Mo2AlC (R-3m)

Mo2AlC was built from Ti2AlC (R-3m) by replacing Ti by Mo.

We optimised the atoms and lattice with plane-wave r2SCAN in our DFT code, keeping the symmetry. For comparison we relaxed it with the hybrid HSE06 (our DFT code), the machine-learned potential PET-OMat-S and LDA (VASP).

Computing times, on virtual CPUs of a shared Intel Xeon server
Method | k-points | One run
r2SCAN (our DFT code) | 14×14×14 | 2.1 min on 1 CPU
r2SCAN (VASP) | 14×14×14 | not given
LDA (VASP) | 14×14×14 | not given
r2SCAN+SOC (our DFT code) | 14×14×14 | 3.3 min on 2 CPUs
HSE06 (our DFT code) | 11×11×11 | 1.9 min on 6 CPUs
PET-OMat-S | n/a | under 1 s on 1 CPU
PBEsol+DMFT (w2dynamics) | 16×16×16 | not given
One run is the wall time to compute the 4-atom cell from scratch, at fixed geometry with those k-points, plus any analysis of its bands, orbitals and charges, which differs between methods. DMFT's k-points and times are for primitive cells, which can have fewer atoms, and one run covers its bands and all the iterations of its loop.

The formation energy's elemental references include diamond-cubic C. The Fermi velocity is from interpolated bands, which at times puts it 10 to 20% too low. HSE06 tends to make a metal's bands too wide and its moments too large, so a GGA is often nearer to measurement. The density of states is a broadened average over interpolated bands, and can be 20% or more from the value at the Fermi level itself.

Trigonal, R-3m (No. 166, hexagonal axes), with a = 2.975 Å, c = 20.923 Å
C 3b (0, 0, 1/2)
Al 3a (0, 0, 0)
Mo 6c (0, 0, 0.2250)

Property | r2SCAN | HSE06 | PET-OMat-S | LDA
Formation energy (eV/atom) | −0.116 | −0.096 | −0.129 | −0.137
Volume per atom (Å³) | 13.36 | 13.13 | 13.58 | 13.02
Density of states at E_F (states/eV per atom) | 1.04 | 0.82 | n/a | 1.06
Highest phonon at Γ (cm⁻¹) | 629 | 654 | 610 | n/a
Mean Fermi velocity (10⁵ m/s) | 3.1 | 3.8 | n/a | 3.0

It has no band gap in r2SCAN, and the states at the Fermi level are mainly Mo d. It has none in HSE06 either. RPA@r2SCAN in the program VASP has no result, as it didn't converge within the allowed steps. Dynamical mean-field theory (PBEsol+DMFT in w2dynamics; U = 3.2 eV and J = 0.53 eV on Mo d) describes the paramagnet at 600 K. Such results depend on U and J. The paramagnet is a Fermi liquid. It has a mass enhancement of 1.1 and no large unscreened d moment.

At 0 K, r2SCAN finds no imaginary vibration at the zone centre, though PBEsol in our DFT code finds it unstable against strain.